Relaxed structures: ZrTiSe2S2

Biaxial strain was applied to ZrTiSe2S2 in the (0001) plane. Positive strain is tensile. The atoms and the rest of the lattice relaxed, so that the only stress is the imposed one.

ZrTiSe2S2 (P3m1), -0.5% biaxial strain in the (0001) plane, relaxed in PBE+D3(BJ):
{"group": "P3m1", "cell": {"a": 3.538, "c": 23.187}, "sites": [["S", "1b", "1/3", "2/3", 0.0624], ["S", "1b", "1/3", "2/3", 0.3104], ["S", "1c", "2/3", "1/3", 0.1803], ["S", "1c", "2/3", "1/3", 0.9455], ["Se", "1b", "1/3", "2/3", 0.562], ["Se", "1b", "1/3", "2/3", 0.8278], ["Se", "1c", "2/3", "1/3", 0.43], ["Se", "1c", "2/3", "1/3", 0.6817], ["Ti", "1a", 0, 0, 0.0042], ["Ti", "1a", 0, 0, 0.4959], ["Zr", "1a", 0, 0, 0.2451], ["Zr", "1a", 0, 0, 0.7548]]}

ZrTiSe2S2 (P3m1), +0.5% biaxial strain in the (0001) plane, relaxed in PBE+D3(BJ):
{"group": "P3m1", "cell": {"a": 3.573, "c": 23.086}, "sites": [["S", "1b", "1/3", "2/3", 0.0618], ["S", "1b", "1/3", "2/3", 0.3099], ["S", "1c", "2/3", "1/3", 0.1807], ["S", "1c", "2/3", "1/3", 0.9458], ["Se", "1b", "1/3", "2/3", 0.5618], ["Se", "1b", "1/3", "2/3", 0.8273], ["Se", "1c", "2/3", "1/3", 0.4305], ["Se", "1c", "2/3", "1/3", 0.6822], ["Ti", "1a", 0, 0, 0.004], ["Ti", "1a", 0, 0, 0.496], ["Zr", "1a", 0, 0, 0.2451], ["Zr", "1a", 0, 0, 0.7549]]}

ZrTiSe2S2 (P3m1), +1% biaxial strain in the (0001) plane, relaxed in PBE+D3(BJ):
{"group": "P3m1", "cell": {"a": 3.591, "c": 23.037}, "sites": [["S", "1b", "1/3", "2/3", 0.0616], ["S", "1b", "1/3", "2/3", 0.3097], ["S", "1c", "2/3", "1/3", 0.1809], ["S", "1c", "2/3", "1/3", 0.946], ["Se", "1b", "1/3", "2/3", 0.5616], ["Se", "1b", "1/3", "2/3", 0.8271], ["Se", "1c", "2/3", "1/3", 0.4307], ["Se", "1c", "2/3", "1/3", 0.6825], ["Ti", "1a", 0, 0, 0.004], ["Ti", "1a", 0, 0, 0.496], ["Zr", "1a", 0, 0, 0.2451], ["Zr", "1a", 0, 0, 0.7549]]}

ZrTiSe2S2 (P3m1), +1% biaxial strain in the (0001) plane, other dimensions held, relaxed in PBE+D3(BJ):
{"group": "P3m1", "cell": {"a": 3.591, "c": 23.146}, "sites": [["S", "1b", "1/3", "2/3", 0.0613], ["S", "1b", "1/3", "2/3", 0.3094], ["S", "1c", "2/3", "1/3", 0.1812], ["S", "1c", "2/3", "1/3", 0.9461], ["Se", "1b", "1/3", "2/3", 0.5614], ["Se", "1b", "1/3", "2/3", 0.8268], ["Se", "1c", "2/3", "1/3", 0.431], ["Se", "1c", "2/3", "1/3", 0.6827], ["Ti", "1a", 0, 0, 0.0039], ["Ti", "1a", 0, 0, 0.4961], ["Zr", "1a", 0, 0, 0.2451], ["Zr", "1a", 0, 0, 0.7549]]}
